Relaxed structures: GaAl4As5

One point defect at a time was put into GaAl4As5: Al vacancy (site 1 of 2); As-on-Al antisite (site 2 of 2); As vacancy (next to 2 Al and 2 Ga). The perfect cell has 30 atoms. Its lattice was held, and the atoms relaxed.

A neutral Al vacancy (site 1 of 2) in GaAl4As5 (Imm2), 30-atom cell, spin-polarized, relaxed in PBE (GPAW):
29
Lattice="-4.0624 0 -5.7394 -8.1247 0 5.7394 2.0312 10.1511 2.8697" pbc="T T T"
Al -6.117 2.035 -2.848
As -8.233 2.034 -1.531
As -4.052 2.035 -1.427
As -4.067 6.073 -1.421
Ga -8.088 0.058 0
Al -8.099 4.013 -0.001
Al -4.098 4.038 0.049
Al -4.057 8.117 0.001
Ga -4.107 0.021 0.051
As -10.158 0 1.428
As -2.032 0.012 1.44
As -2.025 4.045 1.422
As -10.158 4.053 1.414
As -6.089 8.109 1.44
As -2.037 8.121 1.448
As -6.104 3.879 1.526
As -6.101 0.226 1.569
Al -6.096 6.017 2.849
Al -10.12 2.029 2.861
Al -10.154 6.07 2.869
Al -2.027 6.08 2.873
As -8.039 2.035 4.205
As -8.126 6.088 4.3
As -4.058 6.097 4.312
Ga -8.112 0.036 5.685
Al -8.109 4.026 5.695
Al -8.124 8.128 5.738
Al -4.063 8.197 5.716
As -6.094 8.106 7.165

A neutral As-on-Al antisite (site 2 of 2) in GaAl4As5 (Imm2), 30-atom cell, relaxed in PBE (GPAW):
30
Lattice="-4.0624 0 -5.7394 -8.1247 0 5.7394 2.0312 10.1511 2.8697" pbc="T T T"
As -6.093 0.003 -4.295
Al -2.042 2.013 -2.869
Al -2.041 6.108 -2.869
Ga -2.03 10.119 -2.863
Al -6.103 2.013 -2.847
As -8.131 2.031 -1.431
As -4.062 2.039 -1.44
As -4.063 6.09 -1.436
Al -8.106 4.064 -0.01
Al -4.081 4.062 -0.004
As -0.002 4.063 0.001
Al -4.058 8.123 -0.008
Al -0.002 8.145 0.008
As -10.164 0.002 1.446
As -6.094 4.063 1.429
As -6.085 8.121 1.415
As -2.032 8.103 1.423
As -10.047 4.06 1.51
As -2.144 4.061 1.52
Al -6.07 2.025 2.845
Al -6.071 6.102 2.846
Al -2.044 6.109 2.895
Ga -6.097 10.145 2.878
Ga -2.029 10.142 2.862
As -8.114 1.929 4.225
As -8.113 6.204 4.229
As -4.072 6.103 4.316
As -4.054 10.143 4.31
Al -4.067 8.125 5.75
As -6.103 8.105 7.16
